Relaxed structures: SnSi2Ge3

One point defect at a time was put into SnSi2Ge3: Si vacancy (site 2 of 2); Ge-on-Sn antisite. The perfect cell has 24 atoms. Its lattice was held, and the atoms relaxed.

A neutral Si vacancy (site 2 of 2) in SnSi2Ge3 (P3m1), 24-atom cell, relaxed in r2SCAN (VASP):
{"group": "P3m1", "cell": {"a": 8.104, "c": 9.972}, "sites": [["Ge", "1a", 0, 0, 0.451], ["Ge", "1b", "1/3", "2/3", 0.7363], ["Ge", "1c", "2/3", "1/3", 0.0988], ["Ge", "3d", 0.0023, 0.5012, 0.4145], ["Ge", "3d", 0.1634, 0.3269, 0.1056], ["Ge", "3d", 0.334, 0.167, 0.7232], ["Si", "1c", "2/3", "1/3", 0.3402], ["Si", "3d", 0.0013, 0.5006, 0.6559], ["Si", "3d", 0.1626, 0.3252, 0.3471], ["Sn", "1b", "1/3", "2/3", 0.0063], ["Sn", "3d", 0.3313, 0.1657, 0.9901]]}

A neutral Ge-on-Sn antisite in SnSi2Ge3 (P3m1), 24-atom cell, relaxed in r2SCAN (VASP):
{"group": "P3m1", "cell": {"a": 8.104, "c": 9.972}, "sites": [["Ge", "1a", 0, 0, 0.0016], ["Ge", "1a", 0, 0, 0.7478], ["Ge", "1b", "1/3", "2/3", 0.1037], ["Ge", "1c", "2/3", "1/3", 0.4104], ["Ge", "3d", 0.1655, 0.331, 0.4187], ["Ge", "3d", 0.3197, 0.1599, 0.0959], ["Ge", "3d", 0.5, 0, 0.7334], ["Si", "1b", "1/3", "2/3", 0.3441], ["Si", "1c", "2/3", "1/3", 0.6549], ["Si", "3d", 0.1654, 0.3308, 0.6615], ["Si", "3d", 0.3303, 0.1651, 0.3371], ["Sn", "3d", 0.0002, 0.5001, 0.9993]]}

A neutral Ge-on-Sn antisite in SnSi2Ge3 (P3m1), 24-atom cell, relaxed in PBE (GPAW):
{"group": "P3m1", "cell": {"a": 8.208, "c": 10.091}, "sites": [["Ge", "1a", 0, 0, 0.0013], ["Ge", "1a", 0, 0, 0.7471], ["Ge", "1b", "1/3", "2/3", 0.1037], ["Ge", "1c", "2/3", "1/3", 0.4109], ["Ge", "3d", 0, 0.5, 0.7332], ["Ge", "3d", 0.1655, 0.331, 0.4185], ["Ge", "3d", 0.3204, 0.1602, 0.0961], ["Si", "1b", "1/3", "2/3", 0.3444], ["Si", "1c", "2/3", "1/3", 0.6552], ["Si", "3d", 0.1654, 0.3309, 0.6614], ["Si", "3d", 0.3306, 0.1653, 0.3376], ["Sn", "3d", 0.0002, 0.5001, 0.999]]}
